Relaxed structures: ZrNi2Cu

Films of ZrNi2Cu with (100) faces were cut to different thicknesses. Each has the bulk's composition, and bare surfaces. Indices refer to the conventional cell of the ordered crystal (I4/mmm). On the tetragonal axes of the simpler crystal in which Cu and Zr aren't told apart, (100) is of the type {110}. The in-plane lattice was held at the bulk's, and all atoms relaxed.

ZrNi2Cu (I4/mmm), relaxed in r2SCAN+rVV10:
{"group": "I4/mmm", "cell": {"a": 3.805, "c": 7.258}, "sites": [["Cu", "2b", 0, 0, 0.5], ["Ni", "4d", 0, 0.5, 0.25], ["Zr", "2a", 0, 0, 0]]}

The (100) surface of ZrNi2Cu (I4/mmm), 3.8 Å film, relaxed in r2SCAN:
8
Lattice="7.2819 0 0 0 3.8191 0 0 0 14.8954" pbc="T T F"
Zr 3.641 1.91 6.335
Cu 0 1.91 6.566
Ni 1.765 0 6.728
Ni 5.517 0 6.728
Ni 1.876 1.91 8.167
Ni 5.406 1.91 8.167
Cu 3.641 0 8.329
Zr 0 0 8.56

The (100) surface of ZrNi2Cu (I4/mmm), 3.8 Å film, relaxed in PBEsol:
8
Lattice="7.2693 0 0 0 3.7909 0 0 0 14.8954" pbc="T T F"
Zr 3.635 1.895 6.352
Cu 0 1.895 6.578
Ni 1.75 0 6.72
Ni 5.519 0 6.72
Ni 1.885 1.895 8.175
Ni 5.384 1.895 8.175
Cu 3.635 0 8.318
Zr 0 0 8.543

The (100) surface of ZrNi2Cu (I4/mmm), 3.8 Å film, relaxed in r2SCAN+rVV10:
8
Lattice="7.2582 0 0 0 3.8054 0 0 0 14.8954" pbc="T T F"
Zr 3.629 1.903 6.328
Cu 0 1.903 6.569
Ni 1.754 0 6.725
Ni 5.505 0 6.725
Ni 1.876 1.903 8.17
Ni 5.383 1.903 8.17
Cu 3.629 0 8.326
Zr 0 0 8.568

The (100) surface of ZrNi2Cu (I4/mmm), 5.7 Å film, relaxed in r2SCAN:
12
Lattice="7.2819 0 0 0 3.8191 0 0 0 16.7908" pbc="T T F"
Zr 3.641 1.91 6.339
Cu 0 1.91 6.454
Ni 1.883 0 6.725
Ni 5.399 0 6.725
Zr 0 0 8.395
Cu 3.641 0 8.395
Ni 1.967 1.91 8.395
Ni 5.315 1.91 8.395
Ni 1.883 0 10.066
Ni 5.399 0 10.066
Cu 0 1.91 10.337
Zr 3.641 1.91 10.452

The (100) surface of ZrNi2Cu (I4/mmm), 5.7 Å film, relaxed in PBEsol:
12
Lattice="7.2693 0 0 0 3.7909 0 0 0 16.7908" pbc="T T F"
Zr 3.635 1.895 6.364
Cu 0 1.895 6.468
Ni 1.87 0 6.725
Ni 5.399 0 6.725
Zr 0 0 8.395
Cu 3.635 0 8.395
Ni 1.962 1.895 8.395
Ni 5.308 1.895 8.395
Ni 1.87 0 10.066
Ni 5.399 0 10.066
Cu 0 1.895 10.323
Zr 3.635 1.895 10.427

The (100) surface of ZrNi2Cu (I4/mmm), 5.7 Å film, relaxed in r2SCAN+rVV10:
12
Lattice="7.2582 0 0 0 3.8054 0 0 0 16.7908" pbc="T T F"
Zr 3.629 1.903 6.336
Cu 0 1.903 6.455
Ni 1.873 0 6.726
Ni 5.385 0 6.726
Zr 0 0 8.395
Cu 3.629 0 8.395
Ni 1.963 1.903 8.395
Ni 5.295 1.903 8.395
Ni 1.873 0 10.065
Ni 5.385 0 10.065
Cu 0 1.903 10.336
Zr 3.629 1.903 10.455

The (100) surface of ZrNi2Cu (I4/mmm), 7.6 Å film, relaxed in r2SCAN:
16
Lattice="7.2819 0 0 0 3.8191 0 0 0 18.6861" pbc="T T F"
Cu 0 1.91 6.423
Zr 3.641 1.91 6.376
Ni 1.875 0 6.692
Ni 5.407 0 6.692
Zr 0 0 8.362
Cu 3.641 0 8.391
Ni 1.88 1.91 8.385
Ni 5.402 1.91 8.385
Ni 1.761 0 10.301
Ni 5.521 0 10.301
Cu 0 1.91 10.296
Zr 3.641 1.91 10.324
Ni 1.766 1.91 11.994
Ni 5.516 1.91 11.994
Zr 0 0 12.31
Cu 3.641 0 12.263

The (100) surface of ZrNi2Cu (I4/mmm), 7.6 Å film, relaxed in PBEsol:
16
Lattice="7.2693 0 0 0 3.7909 0 0 0 18.6861" pbc="T T F"
Cu 0 1.895 6.445
Zr 3.635 1.895 6.402
Ni 1.866 0 6.705
Ni 5.403 0 6.705
Zr 0 0 8.368
Cu 3.635 0 8.396
Ni 1.877 1.895 8.393
Ni 5.393 1.895 8.393
Ni 1.758 0 10.293
Ni 5.511 0 10.293
Cu 0 1.895 10.29
Zr 3.635 1.895 10.318
Ni 1.768 1.895 11.981
Ni 5.501 1.895 11.981
Cu 3.635 0 12.241
Zr 0 0 12.284

The (100) surface of ZrNi2Cu (I4/mmm), 7.6 Å film, relaxed in r2SCAN+rVV10:
16
Lattice="7.2582 0 0 0 3.8054 0 0 0 18.6861" pbc="T T F"
Cu 0 1.903 6.427
Zr 3.629 1.903 6.376
Ni 1.864 0 6.695
Ni 5.395 0 6.695
Zr 0 0 8.366
Cu 3.629 0 8.39
Ni 1.874 1.903 8.388
Ni 5.384 1.903 8.388
Ni 1.755 0 10.298
Ni 5.503 0 10.298
Cu 0 1.903 10.296
Zr 3.629 1.903 10.32
Ni 1.766 1.903 11.991
Ni 5.493 1.903 11.991
Zr 0 0 12.31
Cu 3.629 0 12.26
